Relaxed structures: ZrSeTe

In a sheet of ZrSeTe, a fraction x of the Te atoms was replaced by S. Every composition used one cell of 12 atoms with 4 of these sites, and the atoms and the in-plane lattice relaxed.

A sheet of Zr4Se4TeS3, relaxed in PBEsol (Quantum ESPRESSO):
12
Lattice="7.4338 0 0 -3.7169 6.4379 0 0 0 16.2411" pbc="T T F"
Se 5.575 1.047 6.492
Se 1.858 1.073 6.475
Se 0.023 4.305 6.492
Se 3.694 4.305 6.492
Zr 0.031 0.018 8.082
Zr 3.686 0.018 8.082
Zr -1.858 3.219 8.103
Zr 1.858 3.183 8.082
S -0.014 2.154 9.469
S 3.731 2.154 9.469
S -1.858 5.348 9.469
Te 1.858 5.365 9.985
